Relaxed structures: GeSi3C3Sn

One point defect at a time was put into GeSi3C3Sn: C vacancy (site 1 of 3); Si vacancy (site 1 of 3); Ge-on-Si antisite (site 3 of 3). The perfect cell has 32 atoms. Its lattice was held, and the atoms relaxed.

A neutral C vacancy (site 1 of 3) in GeSi3C3Sn (P3m1), 32-atom cell, relaxed in LDA:
{"group": "P3m1", "cell": {"a": 6.671, "c": 11.284}, "sites": [["C", "1b", "1/3", "2/3", 0.0446], ["C", "1b", "1/3", "2/3", 0.4766], ["C", "3d", 0.3312, 0.1656, 0.0503], ["C", "3d", 0.3495, 0.1748, 0.4711], ["C", "3d", 0.5001, 0.0002, 0.2589], ["Ge", "1c", "2/3", "1/3", 0.7407], ["Ge", "3d", 0.1657, 0.3315, 0.7441], ["Si", "1a", 0, 0, 0.3396], ["Si", "1b", "1/3", "2/3", 0.2095], ["Si", "1b", "1/3", "2/3", 0.6413], ["Si", "3d", 0.327, 0.1635, 0.6322], ["Si", "3d", 0.345, 0.1725, 0.2165], ["Si", "3d", 0.5031, 0.0062, 0.4256], ["Sn", "1c", "2/3", "1/3", 0.9754], ["Sn", "3d", 0.1657, 0.3315, 0.9758]]}

A neutral Si vacancy (site 1 of 3) in GeSi3C3Sn (P3m1), 32-atom cell, relaxed in LDA:
{"group": "P3m1", "cell": {"a": 6.671, "c": 11.284}, "sites": [["C", "1b", "1/3", "2/3", 0.2425], ["C", "1c", "2/3", "1/3", 0.0425], ["C", "1c", "2/3", "1/3", 0.4729], ["C", "3d", 0.145, 0.29, 0.4753], ["C", "3d", 0.1661, 0.3321, 0.0445], ["C", "3d", 0.3351, 0.1676, 0.2557], ["Ge", "1a", 0, 0, 0.7435], ["Ge", "3d", 0.5002, 0.0003, 0.743], ["Si", "1c", "2/3", "1/3", 0.208], ["Si", "1c", "2/3", "1/3", 0.6356], ["Si", "3d", 0.1692, 0.3383, 0.63], ["Si", "3d", 0.1702, 0.3404, 0.2114], ["Si", "3d", 0.3274, 0.1637, 0.4217], ["Sn", "1a", 0, 0, 0.9721], ["Sn", "3d", 0.0016, 0.5008, 0.9742]]}

A neutral Ge-on-Si antisite (site 3 of 3) in GeSi3C3Sn (P3m1), 32-atom cell, relaxed in LDA:
{"group": "P3m1", "cell": {"a": 6.671, "c": 11.284}, "sites": [["C", "1a", 0, 0, 0.035], ["C", "1a", 0, 0, 0.4728], ["C", "1c", "2/3", "1/3", 0.2572], ["C", "3d", 0.0002, 0.5001, 0.4745], ["C", "3d", 0.172, 0.3439, 0.258], ["C", "3d", 0.5002, 0.0004, 0.0423], ["Ge", "1a", 0, 0, 0.2063], ["Ge", "1b", "1/3", "2/3", 0.7421], ["Ge", "3d", 0.3334, 0.1667, 0.7404], ["Si", "1a", 0, 0, 0.639], ["Si", "1c", "2/3", "1/3", 0.4243], ["Si", "3d", 0.0006, 0.5003, 0.6402], ["Si", "3d", 0.0014, 0.5007, 0.2066], ["Si", "3d", 0.1679, 0.3358, 0.4245], ["Sn", "1b", "1/3", "2/3", 0.9696], ["Sn", "3d", 0.3354, 0.1677, 0.9673]]}
